Relaxed structures: Au3Ag

Hydrostatic pressure was applied to Au3Ag. The atoms and the lattice relaxed at each pressure.

Au3Ag (Pmm2), relaxed in r2SCAN (our DFT code):
{"group": "Pmm2", "cell": {"a": 2.919, "b": 4.803, "c": 4.993}, "sites": [["Ag", "1a", 0, 0, 0.0004], ["Au", "1b", 0, 0.5, 0.3322], ["Au", "1c", 0.5, 0, 0.5005], ["Au", "1d", 0.5, 0.5, 0.8333]]}

Au3Ag (Pmm2), relaxed in vdW-DF-cx (VASP):
{"group": "Pmm2", "cell": {"a": 2.882, "b": 4.767, "c": 4.965}, "sites": [["Ag", "1a", 0, 0, 0.0013], ["Au", "1b", 0, 0.5, 0.3312], ["Au", "1c", 0.5, 0, 0.5014], ["Au", "1d", 0.5, 0.5, 0.8325]]}

Au3Ag (Pmm2), relaxed in r2SCAN-L (VASP):
{"group": "Pmm2", "cell": {"a": 2.956, "b": 4.837, "c": 5.039}, "sites": [["Ag", "1a", 0, 0, 0.9996], ["Au", "1b", 0, 0.5, 0.3327], ["Au", "1c", 0.5, 0, 0.4997], ["Au", "1d", 0.5, 0.5, 0.8344]]}

Au3Ag (Pmm2), relaxed in r2SCAN+SOC (our DFT code):
{"group": "Pmm2", "cell": {"a": 2.888, "b": 4.803, "c": 4.997}, "sites": [["Ag", "1a", 0, 0, 0.002], ["Au", "1b", 0, 0.5, 0.3307], ["Au", "1c", 0.5, 0, 0.5022], ["Au", "1d", 0.5, 0.5, 0.8314]]}

Au3Ag (Pmm2), relaxed in HSE06 (our DFT code):
{"group": "Pmm2", "cell": {"a": 2.995, "b": 4.773, "c": 4.931}, "sites": [["Ag", "1a", 0, 0, 0.9928], ["Au", "1b", 0, 0.5, 0.3406], ["Au", "1c", 0.5, 0, 0.4925], ["Au", "1d", 0.5, 0.5, 0.8404]]}

Au3Ag (Pmm2), at 1.5 GPa, relaxed in r2SCAN (our DFT code):
{"group": "Pmm2", "cell": {"a": 2.905, "b": 4.788, "c": 4.979}, "sites": [["Ag", "1a", 0, 0, 0.0007], ["Au", "1b", 0, 0.5, 0.3318], ["Au", "1c", 0.5, 0, 0.5008], ["Au", "1d", 0.5, 0.5, 0.833]]}

Au3Ag (Pmm2), at 1.5 GPa, relaxed in PBEsol (our DFT code):
{"group": "Pmm2", "cell": {"a": 2.856, "b": 4.746, "c": 4.945}, "sites": [["Ag", "1a", 0, 0, 0.002], ["Au", "1b", 0, 0.5, 0.3305], ["Au", "1c", 0.5, 0, 0.5022], ["Au", "1d", 0.5, 0.5, 0.8316]]}

Au3Ag (Pmm2), at 1.5 GPa, relaxed in vdW-DF-cx (VASP):
{"group": "Pmm2", "cell": {"a": 2.872, "b": 4.752, "c": 4.952}, "sites": [["Ag", "1a", 0, 0, 0.0013], ["Au", "1b", 0, 0.5, 0.3311], ["Au", "1c", 0.5, 0, 0.5015], ["Au", "1d", 0.5, 0.5, 0.8325]]}

Au3Ag (Pmm2), at 1.5 GPa, relaxed in r2SCAN-L (VASP):
{"group": "Pmm2", "cell": {"a": 2.943, "b": 4.819, "c": 5.021}, "sites": [["Ag", "1a", 0, 0, 0.9998], ["Au", "1b", 0, 0.5, 0.3325], ["Au", "1c", 0.5, 0, 0.4999], ["Au", "1d", 0.5, 0.5, 0.8342]]}

Au3Ag (Pmm2), at 1.5 GPa, relaxed in r2SCAN+SOC (our DFT code):
{"group": "Pmm2", "cell": {"a": 2.876, "b": 4.788, "c": 4.985}, "sites": [["Ag", "1a", 0, 0, 0.0021], ["Au", "1b", 0, 0.5, 0.3305], ["Au", "1c", 0.5, 0, 0.5024], ["Au", "1d", 0.5, 0.5, 0.8313]]}

Au3Ag (Pmm2), at 1.5 GPa, relaxed in HSE06 (our DFT code):
{"group": "Pmm2", "cell": {"a": 2.984, "b": 4.754, "c": 4.91}, "sites": [["Ag", "1a", 0, 0, 0.9928], ["Au", "1b", 0, 0.5, 0.3406], ["Au", "1c", 0.5, 0, 0.4925], ["Au", "1d", 0.5, 0.5, 0.8405]]}

Au3Ag (Pmm2), at 3 GPa, relaxed in r2SCAN (our DFT code):
{"group": "Pmm2", "cell": {"a": 2.892, "b": 4.774, "c": 4.966}, "sites": [["Ag", "1a", 0, 0, 0.0009], ["Au", "1b", 0, 0.5, 0.3315], ["Au", "1c", 0.5, 0, 0.501], ["Au", "1d", 0.5, 0.5, 0.8329]]}

Au3Ag (Pmm2), at 3 GPa, relaxed in PBEsol (our DFT code):
{"group": "Pmm2", "cell": {"a": 2.845, "b": 4.733, "c": 4.933}, "sites": [["Ag", "1a", 0, 0, 0.0021], ["Au", "1b", 0, 0.5, 0.3303], ["Au", "1c", 0.5, 0, 0.5024], ["Au", "1d", 0.5, 0.5, 0.8315]]}

Au3Ag (Pmm2), at 3 GPa, relaxed in vdW-DF-cx (VASP):
{"group": "Pmm2", "cell": {"a": 2.861, "b": 4.738, "c": 4.94}, "sites": [["Ag", "1a", 0, 0, 0.0014], ["Au", "1b", 0, 0.5, 0.3309], ["Au", "1c", 0.5, 0, 0.5016], ["Au", "1d", 0.5, 0.5, 0.8324]]}

Au3Ag (Pmm2), at 3 GPa, relaxed in r2SCAN-L (VASP):
{"group": "Pmm2", "cell": {"a": 2.932, "b": 4.802, "c": 5.003}, "sites": [["Ag", "1a", 0, 0, 0.9998], ["Au", "1b", 0, 0.5, 0.3324], ["Au", "1c", 0.5, 0, 0.4999], ["Au", "1d", 0.5, 0.5, 0.8342]]}

Au3Ag (Pmm2), at 3 GPa, relaxed in r2SCAN+SOC (our DFT code):
{"group": "Pmm2", "cell": {"a": 2.863, "b": 4.773, "c": 4.974}, "sites": [["Ag", "1a", 0, 0, 0.0024], ["Au", "1b", 0, 0.5, 0.3302], ["Au", "1c", 0.5, 0, 0.5026], ["Au", "1d", 0.5, 0.5, 0.8312]]}

Au3Ag (Pmm2), at 3 GPa, relaxed in HSE06 (our DFT code):
{"group": "Pmm2", "cell": {"a": 2.973, "b": 4.737, "c": 4.893}, "sites": [["Ag", "1a", 0, 0, 0.9927], ["Au", "1b", 0, 0.5, 0.3406], ["Au", "1c", 0.5, 0, 0.4924], ["Au", "1d", 0.5, 0.5, 0.8406]]}

Au3Ag (Pmm2), at 4.5 GPa, relaxed in r2SCAN (our DFT code):
{"group": "Pmm2", "cell": {"a": 2.88, "b": 4.76, "c": 4.954}, "sites": [["Ag", "1a", 0, 0, 0.0011], ["Au", "1b", 0, 0.5, 0.3312], ["Au", "1c", 0.5, 0, 0.5013], ["Au", "1d", 0.5, 0.5, 0.8327]]}

Au3Ag (Pmm2), at 4.5 GPa, relaxed in PBEsol (our DFT code):
{"group": "Pmm2", "cell": {"a": 2.835, "b": 4.72, "c": 4.925}, "sites": [["Ag", "1a", 0, 0, 0.0024], ["Au", "1b", 0, 0.5, 0.3299], ["Au", "1c", 0.5, 0, 0.5027], ["Au", "1d", 0.5, 0.5, 0.8313]]}

Au3Ag (Pmm2), at 4.5 GPa, relaxed in vdW-DF-cx (VASP):
{"group": "Pmm2", "cell": {"a": 2.853, "b": 4.724, "c": 4.927}, "sites": [["Ag", "1a", 0, 0, 0.0013], ["Au", "1b", 0, 0.5, 0.3309], ["Au", "1c", 0.5, 0, 0.5015], ["Au", "1d", 0.5, 0.5, 0.8325]]}

Au3Ag (Pmm2), at 4.5 GPa, relaxed in r2SCAN-L (VASP):
{"group": "Pmm2", "cell": {"a": 2.92, "b": 4.784, "c": 4.988}, "sites": [["Ag", "1a", 0, 0, 0.9999], ["Au", "1b", 0, 0.5, 0.3323], ["Au", "1c", 0.5, 0, 0.5], ["Au", "1d", 0.5, 0.5, 0.8341]]}

Au3Ag (Pmm2), at 4.5 GPa, relaxed in r2SCAN+SOC (our DFT code):
{"group": "Pmm2", "cell": {"a": 2.851, "b": 4.759, "c": 4.964}, "sites": [["Ag", "1a", 0, 0, 0.0025], ["Au", "1b", 0, 0.5, 0.3299], ["Au", "1c", 0.5, 0, 0.5028], ["Au", "1d", 0.5, 0.5, 0.831]]}

Au3Ag (Pmm2), at 4.5 GPa, relaxed in HSE06 (our DFT code):
{"group": "Pmm2", "cell": {"a": 2.96, "b": 4.724, "c": 4.884}, "sites": [["Ag", "1a", 0, 0, 0.9932], ["Au", "1b", 0, 0.5, 0.3401], ["Au", "1c", 0.5, 0, 0.493], ["Au", "1d", 0.5, 0.5, 0.8401]]}
